Magnetic moments of Tb3Eu2In3 (P63/mcm)

The starting structure is that of Tb5Tl3 (P63/mcm), with the Tb on one of its sites replaced by Eu, and Tl replaced by In.

VASP relaxed the atoms and the lattice in PBE+U, with PBE PAW potentials (In_d, Eu, Tb_3), a 520 eV cutoff, Gaussian smearing of 0.1 eV, U = 6 eV on Eu f and 3×3×4 k-points along the computed cell's own vectors. The spins are collinear and spin–orbit coupling is left out, so no moment has an orbital part. An atom's moment is the part within a sphere round it, so the atoms' moments needn't add up to the cell's. In a test, a search of spin orders like the one below ended with antiparallel spins for three in four known antiferromagnets, and with parallel ones for seven in eight ferromagnets.

Computing times, on virtual CPUs of a shared Intel Xeon server
Method | k-points | Work | Runs | Total CPU time
PBE+U (VASP) | 3×3×4 | 1 cell of 16 atoms, relaxed | 8 | 36 h
A total includes any relaxation, mostly from another method's geometry, and further runs for band edges, spin states, other properties or references, whose cells and meshes can differ.

A machine-learned potential finds that the relaxed structure, once disturbed, distorts and gains about 8 meV per atom or more. The 4f electrons of Tb are frozen in the core, as in Tb³⁺, so no computed moment includes theirs. By Hund's rules the free ion has 9 μB, from spin and orbit together, and a crystal's field can lower that. The PBE+U formation energy is against the pure elements, each relaxed by the same method, and has no fitted corrections. In a test on known compounds, such values lay typically 0.05 eV per atom from measured enthalpies, and over 0.18 in one case of ten. It doesn't show whether the crystal is stable against other compounds.

The crystal is hexagonal (P63/mcm). Its 16-atom cell in fractional coordinates:
a, b, c = 9.524, 9.524, 6.344 Å; α, β, γ = 90°, 90°, 120°
In 0.6104 0 0.25
In 0.6104 0.6104 0.75
In 0 0.3896 0.75
In 0 0.6104 0.25
In 0.3896 0.3896 0.25
In 0.3896 0 0.75
Eu 0.3333 0.6667 0
Eu 0.6667 0.3333 0.5
Eu 0.6667 0.3333 0
Eu 0.3333 0.6667 0.5
Tb 0.2325 0 0.25
Tb 0.2325 0.2325 0.75
Tb 0 0.7675 0.75
Tb 0 0.2325 0.25
Tb 0.7675 0.7675 0.25
Tb 0.7675 0 0.75

Spin moments in μB, without the 4f electrons of Tb, in the same order of atoms:
PBE+U: 0.00 0.00 0.00 0.00 0.00 0.00 6.79 −6.79 −6.79 6.79 0.00 0.00 0.00 0.00 0.00 0.00

Property | Method and value
Net spin moment of the 16-atom cell, without the 4f electrons of Tb | PBE+U gives 0.00 μB
Formation energy | PBE+U gives −0.237 eV/atom
Volume | PBE+U gives 31.15 Å³ per atom

In PBE+U the state given has antiparallel spins that cancel, and no gap or one of under 0.1 eV. Its spins started with sizes of 7 μB on Eu. The crystal was first relaxed from a start with parallel spins, and two other patterns of signs were then tried at that geometry. The lower lay 4 meV per atom of Eu below the first state, so it was relaxed in its turn and is the one given. The first had parallel spins, with a net moment of 30.50 μB for this cell. So small a difference leaves the true order open. The relaxation kept the symmetry of the atoms and their starting spins. Any distortions of under 0.02 Å were then averaged out.